Trigonal Nb2CrMo3 from first principles

This crystal was derived from NbCr2 (Fd-3m) by replacing 75% of the Cr by Mo in an ordered pattern.

How was it computed?
We optimised the atoms and lattice with plane-wave r2SCAN in our DFT code, keeping the symmetry. For comparison we relaxed it with the hybrid HSE06 (our DFT code), PBEsol (our DFT code) and the machine-learned potential PET-OMat-S.

Computing times, on virtual CPUs of a shared AMD EPYC server
Method | k-points | One run
r2SCAN (our DFT code) | 10×10×10 | 42 s on 1 CPU
r2SCAN (VASP) | 10×10×10 | not given
PBEsol (our DFT code) | 10×10×10 | 28 s on 1 CPU
rSCAN (VASP) | 10×10×10 | not given
OFR2 (VASP) | 10×10×10 | not given
HSE06 (our DFT code) | 8×8×8 | 37 s on 6 CPUs
HSE12s (our DFT code) | 8×8×8 | 45 s on 6 CPUs
PET-OMat-S | n/a | under 1 s on 1 CPU
One run is the wall time to compute the 6-atom cell from scratch, at fixed geometry with those k-points, plus any analysis of its bands, orbitals and charges, which differs between methods.

The properties listed below are for a state with no moment on Cr. HSE06 tends to make a metal's bands too wide and its moments too large, so a GGA is often nearer to measurement. The density of states is a broadened average over interpolated bands, and can be 20% or more from the value at the Fermi level itself. The k-mesh alone can make changes of about 3% in the density of states, so its trend here is hardly resolved.

Where are the atoms?
The crystal is trigonal (R-3m). Its primitive cell in JSON:
{"lattice_angstrom": [[0.0, 3.6993, 3.6993], [3.6118, 0.0875, 3.6118], [3.6993, 3.6993, 0.0]], "species": ["Mo", "Mo", "Mo", "Cr", "Nb", "Nb"], "fractional": [[0.125, 0.125, 0.125], [0.625, 0.125, 0.125], [0.125, 0.125, 0.625], [0.125, 0.625, 0.125], [0.7507, 0.7478, 0.7507], [0.4993, 0.5022, 0.4993]]}

What is known of its stability?
At 0 K, PBEsol finds no imaginary vibration at the zone centre. In r2SCAN it is unstable against its elements.

What does the calculation predict?
Method | Formation energy (eV/atom) | Volume per atom (Å³) | Bulk modulus (GPa) | Density of states within 0.4 eV of E_F (states/eV per atom)
r2SCAN | 0.125 | 16.28 | n/a | 1.02
HSE06 | 0.255 | 16.06 | n/a | 0.70
PBEsol | 0.089 | 15.94 | n/a | 1.11
PET-OMat-S | 0.079 | 16.46 | 209 | n/a

It has no band gap in r2SCAN, and the states at the Fermi level are mainly Nb d, Mo d and Cr d. It has none in HSE06 or HSE12s either.